Tetragonal Mg3Hg2S3Te2 from first principles

This crystal was built from Cd3Zn2S3Te2 (I-4m2; itself made from CdS by substitution) by replacing Zn by Hg, then replacing Cd by Mg.

We optimised the atoms and lattice with plane-wave HSE06 in VASP, keeping the symmetry. We then ran MS2 (VASP) on the result. For comparison we relaxed it with r2SCAN (VASP) and the machine-learned potential PET-MAD-S 1.6.

Computing times, on virtual CPUs of a shared Intel Xeon server
Method | k-points | One run
HSE06 (VASP) | 3×3×3 | 6.2 min on 8 CPUs
r2SCAN (VASP) | 8×8×8 | 3.4 min on 4 CPUs
MS2 (VASP) | 8×8×8 | 16 min on 2 CPUs
PET-MAD-S 1.6 | n/a | under 1 s on 1 CPU
One run is the wall time to compute the 10-atom cell from scratch, at fixed geometry with those k-points, plus any analysis of its bands, orbitals and charges, which differs between methods. Semilocal runs correct the energies, forces and stresses of HSE06 (VASP) for a coarse k-mesh, and a single run's time leaves them out.

Spin-orbit coupling is left out of the properties listed below, though the crystal holds Hg and Te. The formation energy's elemental references include the S8 molecule. The HSE06 k-mesh is coarse, which can put its gap about 0.1 eV off.

The crystal is tetragonal, I-4m2 (No. 119), with a = 4.325 Å, c = 29.549 Å. Its sites are S 2d (1/2, 0, 1/4), 4f (1/2, 0, 0.0414); Hg 4e (0, 0, 0.2013); Mg 2a (0, 0, 0), 4e (0, 0, 0.4161); Te 4f (0, 1/2, 0.1414). Hg has 2 S at 2.60 and 2 Te at 2.79 Å.

Property | HSE06 | r2SCAN | PET-MAD-S 1.6 | MS2
Band gap (eV) | 1.28 | 0.83 | n/a | 0.70
Formation energy (eV/atom) | −0.873 | −0.898 | −0.928 | n/a
Volume per atom (Å³) | 27.64 | 27.67 | 27.75 | n/a
Bulk modulus (GPa) | n/a | n/a | 48 | n/a
Harmonic-mean electron mass (m_e) | n/a | 0.153 | n/a | 0.144

In HSE06 the gap is direct; the valence edge is mainly Te p.

At 0 K, PET-MAD-S 1.6 finds no imaginary vibration in a supercell of 40 atoms.